Sn6B3O9BrCl2 (R3)

Sn6B3O9BrCl2 was modelled from Pb2BO3Br (P321) by replacing Pb by Sn, then replacing 66.7% of the Br by Cl in an ordered pattern.

Structure relaxed by HSE06 in the program VASP. Relaxed separately: r2SCAN (VASP) and the machine-learned potential SevenNet-0.

Computing times, on virtual CPUs of a shared Intel Xeon server
Method | k-points | One run
HSE06 (VASP) | 2×2×2 | 5.5 min on 16 CPUs
r2SCAN (VASP) | 3×3×3 | 5.6 min on 2 CPUs
LAK (VASP) | 3×3×3 | 4.3 min on 2 CPUs
MGGAC (VASP) | 3×3×3 | 10 min on 1 CPU
DD-r2SCANH (VASP) | 2×2×2 | 3.5 min on 16 CPUs
SevenNet-0 | n/a | under 1 s on 1 CPU
One run is the wall time to compute the 21-atom cell from scratch, at fixed geometry with those k-points, plus any analysis of its bands, orbitals and charges, which differs between methods. One run of DD-r2SCANH (VASP) leaves out the run for its permittivity. Semilocal runs correct the energies, forces and stresses of HSE06 (VASP) for a coarse k-mesh, and a single run's time leaves them out.

The formation energy's elemental references include the Br2 molecule. The HSE06 k-mesh is coarse, which can put its gap about 0.05 eV off.

The crystal is trigonal (R3). Its primitive cell in extended XYZ format, in Å:
21
Lattice="4.8634 0 6.464 -2.4317 4.2118 6.464 -2.4317 -4.2118 6.464" pbc="T T T"
B 0 0 0.02
B 0 0 6.469
B 0 0 12.903
O -1.38 0.024 12.914
O 3.484 -0.004 6.484
O -1.38 -0.019 6.458
O 0.669 -1.207 12.914
O -1.738 3.02 6.484
O 0.707 -1.186 6.458
O -1.746 -3.015 6.484
O 0.674 1.205 6.458
O 0.711 1.183 12.914
Cl 0 0 3.216
Cl 0 0 16.178
Br 0 0 9.693
Sn -2.466 -1.409 7.841
Sn 0.013 2.84 7.841
Sn 2.453 -1.431 7.841
Sn -0.012 -2.841 11.551
Sn 2.466 1.41 11.551
Sn -2.454 1.431 11.551

Property | HSE06 | r2SCAN | SevenNet-0
Band gap (eV) | 3.60 | 3.04 | n/a
Formation energy (eV/atom) | −1.663 | −1.758 | −1.714
Volume per atom (Å³) | 18.92 | 18.64 | 19.32
Harmonic-mean electron mass (m_e) | 0.909 | 0.980 | n/a
Harmonic-mean hole mass (m_e) | 0.99 | 1.03 | n/a

In HSE06 the gap is indirect; the valence edge is mainly Sn s and Cl p; the conduction edge is mainly Sn p.

At 0 K, SevenNet-0 finds it unstable, with imaginary vibration at the zone centre (down to 30i cm⁻¹).